Computed properties of LaAlTa2S8 (Cm)

LaAlTa2S8 was built from LaScTa2O8 (Cm; itself made from LaTaO4 by substitution) by replacing O by S, then replacing Sc by Al.

Method
The geometry is from PBE (420 eV cutoff) under symmetry constraints. Single-point runs followed with the hybrid HSE06+D3(BJ). Values from the machine-learned potential PET-OMat-S follow a separate relaxation.

Computing times, on virtual CPUs of a shared Intel Xeon (Granite Rapids) server
Method | k-points | One run
PBE | 5×5×4 | 2.7 min on 1 CPU
r2SCAN+rVV10 | 5×5×4 | 76 s on 2 CPUs
HSE06+D3(BJ) | 3×3×2 | 9.5 min on 1 CPU
PET-OMat-S | n/a | under 1 s on 1 CPU
One run is the wall time to compute the 12-atom cell from scratch, at fixed geometry with those k-points, plus any analysis of its bands, orbitals and charges, which differs between methods.

The HSE06+D3(BJ) k-mesh misses a band edge, which was reached by a step of 0.08 eV along the PBE bands. The formation energy's elemental references include the S8 molecule.

Structure
data_LaAlTa2S8
_symmetry_space_group_name_H-M 'Cm'
_symmetry_Int_Tables_number 8
_cell_length_a 18.322
_cell_length_b 4.783
_cell_length_c 6.67
_cell_angle_alpha 90
_cell_angle_beta 97.48
_cell_angle_gamma 90
loop_
_atom_site_label
_atom_site_fract_x
_atom_site_fract_y
_atom_site_fract_z
S1 0.1056 0 0.2152
S2 0.8888 0 0.6365
S3 0.527 0 0.9144
S4 0.4829 0 0.4121
S5 0.2863 0 0.5224
S6 0.7225 0 0.134
S7 0.3565 0 0.0393
S8 0.663 0 0.6127
Al1 0.7708 0 0.4661
La1 0.204 0 0.8896
Ta1 0.4073 0 0.7522
Ta2 0.5855 0 0.2724

Stability
At 0 K, PET-OMat-S finds it unstable, with imaginary vibration at the zone centre (down to 27i cm⁻¹).

Properties
Property | Method and value
Band gap (eV) | PBE gives 0.97, HSE06+D3(BJ) gives 1.68
Formation energy (eV/atom) | PBE gives −1.105, PET-OMat-S gives −1.096
Volume per atom (Å³) | PBE gives 24.15, PET-OMat-S gives 24.16
Harmonic-mean electron mass (m_e) | PBE gives 0.846

In PBE the gap is nearly direct; the valence edge is mainly S p; the conduction edge is mainly Ta d.